Relaxed structures: ZrPdCuIn

Superlattices of ZrPdCuIn and ZrPtCuIn were built with (001) interfaces. Each has n planes of Pd and then n of Pt, and n was varied. Each stands free: its atoms and lattice relaxed, so the two kinds of layer share one in-plane lattice. The two pure crystals are given unstrained, in the same structure.

ZrPdCuIn (P42/mmc), relaxed in optPBE-vdW (VASP):
{"group": "P4_2/mmc", "cell": {"a": 4.656, "c": 6.538}, "sites": [["Cu", "2f", 0.5, 0.5, 0.25], ["In", "2d", 0, 0.5, 0.5], ["Pd", "2e", 0, 0, 0.25], ["Zr", "2c", 0, 0.5, 0]]}

Zr2PdPtCu2In2 (P-4m2), 1 + 1 superlattice, relaxed in r2SCAN (VASP):
{"group": "P-4m2", "cell": {"a": 4.575, "c": 6.607}, "sites": [["Cu", "1a", 0, 0, 0], ["Cu", "1d", 0, 0, 0.5], ["In", "2g", 0, 0.5, 0.7443], ["Pd", "1c", 0.5, 0.5, 0.5], ["Pt", "1b", 0.5, 0.5, 0], ["Zr", "2g", 0, 0.5, 0.2456]]}

Zr2PdPtCu2In2 (P-4m2), 1 + 1 superlattice, relaxed in PBEsol (Quantum ESPRESSO):
{"group": "P-4m2", "cell": {"a": 4.545, "c": 6.529}, "sites": [["Cu", "1a", 0, 0, 0], ["Cu", "1d", 0, 0, 0.5], ["In", "2g", 0, 0.5, 0.7445], ["Pd", "1c", 0.5, 0.5, 0.5], ["Pt", "1b", 0.5, 0.5, 0], ["Zr", "2g", 0, 0.5, 0.2461]]}

Zr2PdPtCu2In2 (P-4m2), 1 + 1 superlattice, relaxed in optPBE-vdW (VASP):
{"group": "P-4m2", "cell": {"a": 4.624, "c": 6.667}, "sites": [["Cu", "1a", 0, 0, 0], ["Cu", "1d", 0, 0, 0.5], ["In", "2g", 0, 0.5, 0.7437], ["Pd", "1c", 0.5, 0.5, 0.5], ["Pt", "1b", 0.5, 0.5, 0], ["Zr", "2g", 0, 0.5, 0.245]]}

Zr2PdPtCu2In2 (Pmmm), 2 + 2 superlattice, relaxed in r2SCAN (VASP):
{"group": "Pmmm", "cell": {"a": 4.552, "b": 4.552, "c": 13.346}, "sites": [["Cu", "2r", 0, 0.5, 0.1255], ["Cu", "2r", 0, 0.5, 0.3759], ["In", "1a", 0, 0, 0], ["In", "1c", 0, 0, 0.5], ["In", "2t", 0.5, 0.5, 0.2469], ["Pd", "2s", 0.5, 0, 0.1224], ["Pt", "2s", 0.5, 0, 0.3721], ["Zr", "1f", 0.5, 0.5, 0], ["Zr", "1h", 0.5, 0.5, 0.5], ["Zr", "2q", 0, 0, 0.2502]]}

Zr2PdPtCu2In2 (Pmmm), 2 + 2 superlattice, relaxed in PBEsol (Quantum ESPRESSO):
{"group": "Pmmm", "cell": {"a": 4.516, "b": 4.517, "c": 13.22}, "sites": [["Cu", "2r", 0, 0.5, 0.1253], ["Cu", "2r", 0, 0.5, 0.3756], ["In", "1a", 0, 0, 0], ["In", "1c", 0, 0, 0.5], ["In", "2t", 0.5, 0.5, 0.2469], ["Pd", "2s", 0.5, 0, 0.1226], ["Pt", "2s", 0.5, 0, 0.3723], ["Zr", "1f", 0.5, 0.5, 0], ["Zr", "1h", 0.5, 0.5, 0.5], ["Zr", "2q", 0, 0, 0.2501]]}

Zr2PdPtCu2In2 (Pmmm), 2 + 2 superlattice, relaxed in optPBE-vdW (VASP):
{"group": "Pmmm", "cell": {"a": 4.597, "b": 4.597, "c": 13.49}, "sites": [["Cu", "2r", 0, 0.5, 0.1254], ["Cu", "2r", 0, 0.5, 0.3757], ["In", "1a", 0, 0, 0], ["In", "1c", 0, 0, 0.5], ["In", "2t", 0.5, 0.5, 0.2466], ["Pd", "2s", 0.5, 0, 0.1223], ["Pt", "2s", 0.5, 0, 0.3721], ["Zr", "1f", 0.5, 0.5, 0], ["Zr", "1h", 0.5, 0.5, 0.5], ["Zr", "2q", 0, 0, 0.2505]]}

ZrPtCuIn (P42/mmc), unstable to distortion according to a learned potential, relaxed in PBEsol (Quantum ESPRESSO):
{"group": "P4_2/mmc", "cell": {"a": 4.509, "c": 6.671}, "sites": [["Cu", "2f", 0.5, 0.5, 0.25], ["In", "2d", 0, 0.5, 0.5], ["Pt", "2e", 0, 0, 0.25], ["Zr", "2c", 0, 0.5, 0]]}

ZrPtCuIn (P42/mmc), unstable to distortion according to a learned potential, relaxed in optPBE-vdW (VASP):
{"group": "P4_2/mmc", "cell": {"a": 4.585, "c": 6.817}, "sites": [["Cu", "2f", 0.5, 0.5, 0.25], ["In", "2d", 0, 0.5, 0.5], ["Pt", "2e", 0, 0, 0.25], ["Zr", "2c", 0, 0.5, 0]]}
